Relaxed structures: CuGaO2

In CuGaO2, every Cu atom was replaced by Li, Ag or In. Each began in the structure of CuGaO2, and the atoms and the lattice relaxed within its symmetry.

CuGaO2 (P63/mmc), relaxed in LDA (VASP):
{"group": "P6_3/mmc", "cell": {"a": 2.942, "c": 11.319}, "sites": [["Cu", "2c", "1/3", "2/3", 0.25], ["Ga", "2a", 0, 0, 0], ["O", "4f", "1/3", "2/3", 0.0888]]}

LiGaO2 (P63/mmc), unstable to distortion according to a learned potential, relaxed in LDA (VASP):
{"group": "P6_3/mmc", "cell": {"a": 2.963, "c": 11.052}, "sites": [["Ga", "2a", 0, 0, 0], ["Li", "2c", "1/3", "2/3", 0.25], ["O", "4f", "1/3", "2/3", 0.0922]]}

AgGaO2 (P63/mmc), relaxed in LDA (VASP):
{"group": "P6_3/mmc", "cell": {"a": 2.955, "c": 12.221}, "sites": [["Ag", "2c", "1/3", "2/3", 0.25], ["Ga", "2a", 0, 0, 0], ["O", "4f", "1/3", "2/3", 0.0819]]}

InGaO2 (P63/mmc), relaxed in LDA (VASP):
{"group": "P6_3/mmc", "cell": {"a": 2.963, "c": 12.952}, "sites": [["Ga", "2a", 0, 0, 0], ["In", "2c", "1/3", "2/3", 0.25], ["O", "4f", "1/3", "2/3", 0.0777]]}
